Ca2TiTeO6 (C2/m)

The starting structure is that of Ca2WVO6 (P-1), with V replaced by Ti and W replaced by Te.

Structure relaxed by PBE in the program VASP. Also run on that structure: r2SCAN+rVV10 (VASP). Relaxed separately: the machine-learned potential SevenNet-l3i5.

Computing times, on virtual CPUs of a shared server
Method | k-points | One run
PBE (VASP) | 7×7×7 | 2.4 min on 4 CPUs
r2SCAN+rVV10 (VASP) | 7×7×7 | 6.5 min on 4 CPUs
SevenNet-l3i5 | n/a | 1 s on 1 CPU
One run is the wall time to compute the 10-atom cell from scratch, at fixed geometry with those k-points, plus any analysis of its bands, orbitals and charges, which differs between methods.

A machine-learned potential finds that this structure, once disturbed, distorts and gains at least 63 meV per atom. Spin-orbit coupling is left out of the properties listed below, though the crystal holds Te.

The crystal is monoclinic (C2/m). Its primitive cell in JSON:
{"lattice_angstrom": [[5.7177, 0.032, 0.0278], [2.8664, 4.882, 0.0371], [2.8521, 1.6793, 4.6625]], "species": ["O", "O", "O", "O", "O", "O", "Ca", "Ca", "Ti", "Te"], "fractional": [[0.8054, 0.2001, 0.3213], [0.1946, 0.7999, 0.6787], [0.7361, 0.3761, 0.7361], [0.6787, 0.7999, 0.1946], [0.3213, 0.2001, 0.8054], [0.2639, 0.6239, 0.2639], [0.2476, 0.2279, 0.2476], [0.7524, 0.7721, 0.7524], [0.5, 0.5, 0.5], [0.0, 0.0, 0.0]]}

At 0 K, SevenNet-l3i5 finds it unstable, with imaginary vibration at the zone centre (down to 331i cm⁻¹).

Property | Method and value
Band gap (eV) | PBE gives 1.04, r2SCAN+rVV10 gives 1.15
Formation energy (eV/atom) | PBE gives −2.425
Volume per atom (Å³) | PBE gives 12.91, SevenNet-l3i5 gives 12.81
Bulk modulus (GPa) | SevenNet-l3i5 gives 147

In PBE the gap is indirect; the valence edge is mainly O p and Te s; the conduction edge is mainly Ti d.